Crystal record: Cd2SnSiAs4 (I-42m)

Cd2SnSiAs4 was built from Cd2SnGeAs4 (I-42m) by replacing Ge by Si.

We optimised the atoms and lattice with plane-wave r2SCAN, keeping the symmetry. For comparison we relaxed it with PBEsol.

Computing times, on virtual CPUs of a shared AMD EPYC server
Method | k-points | One run
r2SCAN | 9×9×9 | 2.8 min on 1 CPU
PBEsol | 9×9×9 | 1.9 min on 1 CPU
HSE06 | 9×9×9 | 88 s on 16 CPUs
One run is the wall time to compute the 8-atom cell from scratch, at fixed geometry with those k-points, plus any analysis of its bands, orbitals and charges, which differs between methods.

For the thermal conductivity, force constants were fitted to randomly displaced supercells, with k-meshes of their own, for the phonons' Boltzmann equation with three-phonon, four-phonon and isotope scattering. The crystal is perfect, ordered and at its 0 K volume, and conduction and scattering by electrons are left out. With r2SCAN or PBEsol, half of about 90 measured crystals came within a fifth and nine in ten within a factor of 2, not counting the softest and most anharmonic, for which no value is given. Where a gap was too narrow for Born charges, long-range dipole forces are left out, which in tests changed a value by up to about 10%. A random alloy can conduct several times less than an ordered one, and tens of times less if its masses differ widely. A learned potential lacks long-range dipole forces, and is typically 10 to 25% from DFT.

data_Cd2SnSiAs4
_symmetry_space_group_name_H-M 'I-42m'
_symmetry_Int_Tables_number 121
_cell_length_a 5.829
_cell_length_b 5.829
_cell_length_c 12.277
_cell_angle_alpha 90
_cell_angle_beta 90
_cell_angle_gamma 90
loop_
_atom_site_label
_atom_site_fract_x
_atom_site_fract_y
_atom_site_fract_z
Si1 0 0 0.5
As1 0.2712 0.2712 0.1184
Cd1 0 0.5 0.25
Sn1 0 0 0

At 0 K, r2SCAN finds no imaginary vibration at the zone centre.

Formation energy (eV/atom): r2SCAN gives −0.160, PBEsol gives −0.051
Volume per atom (Å³): r2SCAN gives 26.07, PBEsol gives 25.75
Mean lattice thermal conductivity at 300 K (W/(m K)): r2SCAN gives 6.52, PBEsol gives 5.04
Bulk modulus (GPa): PBEsol gives 60

It has no band gap in r2SCAN, and the states at the Fermi level are mainly As p.